Relaxed structures: CdZn5O6

In CdZn5O6, one Zn atom in 20 (site 2 of 5) was replaced by Al, Fe or Ag. All runs used one cell of 48 atoms, in which the atoms and the lattice relaxed.

Al substituting for Zn (site 2 of 5) in CdZn5O6 (P3m1), 1 in 20, relaxed in PBEsol:
{"group": "P3m1", "cell": {"a": 6.517, "c": 16.168}, "sites": [["Al", "1a", 0, 0, 0.9851], ["Cd", "1c", "2/3", "1/3", 0.1637], ["Cd", "3d", 0.1666, 0.3331, 0.1617], ["O", "1a", 0, 0, 0.2242], ["O", "1a", 0, 0, 0.5445], ["O", "1a", 0, 0, 0.8739], ["O", "1c", "2/3", "1/3", 0.0262], ["O", "1c", "2/3", "1/3", 0.3838], ["O", "1c", "2/3", "1/3", 0.7052], ["O", "3d", 0.0002, 0.5001, 0.545], ["O", "3d", 0.0022, 0.5011, 0.2245], ["O", "3d", 0.1531, 0.3063, 0.0193], ["O", "3d", 0.166, 0.332, 0.7063], ["O", "3d", 0.1666, 0.3332, 0.3839], ["O", "3d", 0.5001, 0.0001, 0.866], ["Zn", "1a", 0, 0, 0.3445], ["Zn", "1a", 0, 0, 0.6652], ["Zn", "1c", "2/3", "1/3", 0.5052], ["Zn", "1c", "2/3", "1/3", 0.8261], ["Zn", "3d", 0.0001, 0.5, 0.666], ["Zn", "3d", 0.0005, 0.5002, 0.3448], ["Zn", "3d", 0.1668, 0.3336, 0.5051], ["Zn", "3d", 0.1679, 0.3358, 0.8268], ["Zn", "3d", 0.5018, 0.0036, 0.9873]]}

Fe substituting for Zn (site 2 of 5) in CdZn5O6 (P3m1), 1 in 20, spin-polarized, relaxed in PBEsol:
{"group": "P3m1", "cell": {"a": 6.534, "c": 16.165}, "sites": [["Cd", "1c", "2/3", "1/3", 0.163], ["Cd", "3d", 0.1671, 0.3343, 0.1632], ["Fe", "1a", 0, 0, 0.9862], ["O", "1a", 0, 0, 0.2243], ["O", "1a", 0, 0, 0.5443], ["O", "1a", 0, 0, 0.8681], ["O", "1c", "2/3", "1/3", 0.0254], ["O", "1c", "2/3", "1/3", 0.384], ["O", "1c", "2/3", "1/3", 0.7049], ["O", "3d", 0.0001, 0.5, 0.8654], ["O", "3d", 0.0001, 0.5001, 0.225], ["O", "3d", 0.0002, 0.5001, 0.5445], ["O", "3d", 0.162, 0.324, 0.0226], ["O", "3d", 0.1664, 0.3327, 0.7052], ["O", "3d", 0.1665, 0.3331, 0.3839], ["Zn", "1a", 0, 0, 0.3448], ["Zn", "1a", 0, 0, 0.6653], ["Zn", "1c", "2/3", "1/3", 0.5053], ["Zn", "1c", "2/3", "1/3", 0.8261], ["Zn", "3d", 0, 0.5, 0.3453], ["Zn", "3d", 0.1667, 0.3333, 0.5051], ["Zn", "3d", 0.1686, 0.3372, 0.8258], ["Zn", "3d", 0.5002, 0.0003, 0.6656], ["Zn", "3d", 0.5016, 0.0032, 0.9871]]}

Ag substituting for Zn (site 2 of 5) in CdZn5O6 (P3m1), 1 in 20, spin-polarized, relaxed in PBEsol:
{"group": "P3m1", "cell": {"a": 6.559, "c": 16.153}, "sites": [["Ag", "1a", 0, 0, 0.9846], ["Cd", "1c", "2/3", "1/3", 0.1613], ["Cd", "3d", 0.1674, 0.3349, 0.1653], ["O", "1a", 0, 0, 0.2259], ["O", "1a", 0, 0, 0.5446], ["O", "1a", 0, 0, 0.8465], ["O", "1c", "2/3", "1/3", 0.0248], ["O", "1c", "2/3", "1/3", 0.3841], ["O", "1c", "2/3", "1/3", 0.7041], ["O", "3d", 0.0006, 0.5003, 0.8648], ["O", "3d", 0.1666, 0.3331, 0.384], ["O", "3d", 0.1685, 0.3371, 0.7015], ["O", "3d", 0.181, 0.3619, 0.0319], ["O", "3d", 0.5002, 0.0004, 0.5427], ["O", "3d", 0.502, 0.004, 0.2263], ["Zn", "1a", 0, 0, 0.3465], ["Zn", "1a", 0, 0, 0.6681], ["Zn", "1c", "2/3", "1/3", 0.5057], ["Zn", "1c", "2/3", "1/3", 0.8265], ["Zn", "3d", 0.0006, 0.5003, 0.987], ["Zn", "3d", 0.166, 0.3321, 0.5063], ["Zn", "3d", 0.1686, 0.3373, 0.824], ["Zn", "3d", 0.5004, 0.0008, 0.3465], ["Zn", "3d", 0.5005, 0.0011, 0.6647]]}
